Crystal record: NaSbS3 (Cmc21)

This crystal was built from InAsS3 (Cmc21) by replacing As by Sb, then replacing In by Na.

Method
Structure relaxed by rVV10 in a DFT program. Relaxed separately: r2SCAN+D3(BJ) and the hybrid HSE06+D3(BJ).

Computing times, on virtual CPUs of a shared AMD EPYC server
Method | k-points | One run
rVV10 | 8×5×8 | 91 s on 1 CPU
r2SCAN+D3(BJ) | 8×5×8 | 83 s on 1 CPU
HSE06+D3(BJ) | 8×5×8 | 89 s on 8 CPUs
One run is the wall time to compute the 10-atom cell from scratch, at fixed geometry with those k-points, plus any analysis of its bands, orbitals and charges, which differs between methods.

The cell's proportions changed by 28% as it relaxed. A machine-learned potential finds that this structure, once disturbed, distorts and gains at least 102 meV per atom. The formation energy's elemental references include the S8 molecule. HSE06+D3(BJ): In tests on layered crystals, this functional made a layer's own lattice about 1% too small, and put the layers about 3% too close. The density of states is a broadened average over interpolated bands, and can be 20% or more from the value at the Fermi level itself. The geometry comes from the rVV10 functional, which tends to make lattice constants too large, by up to about 3%.

Structure
The crystal is orthorhombic (Cmc21). Its primitive cell in fractional coordinates:
a, b, c = 3.675, 7.68, 8.644 Å; α, β, γ = 90°, 77.73°, 90°
S 0.0831 0.8537 0.8338
S 0.9169 0.3537 0.1662
S 0.2498 0.1497 0.5003
S 0.7502 0.6497 0.4997
S 0.445 0.773 0.1099
S 0.555 0.273 0.8901
Sb 0.3509 0.5398 0.2983
Sb 0.6491 0.0398 0.7017
Na 0.1258 0.4969 0.7483
Na 0.8742 0.9969 0.2517

Stability
At 0 K, rVV10 finds no imaginary vibration at the zone centre, though r2SCAN+D3(BJ) finds almost no stiffness against one strain.

Properties
Property | rVV10 | r2SCAN+D3(BJ) | HSE06+D3(BJ)
Formation energy (eV/atom) | −0.456 | −0.515 | −0.503
Volume per atom (Å³) | 23.84 | 23.73 | 22.61
Density of states at E_F (states/eV per atom) | 0.30 | 0.26 | n/a
Highest phonon at Γ (cm⁻¹) | 315 | 382 | n/a

It has no band gap in rVV10, and the states at the Fermi level are mainly S p.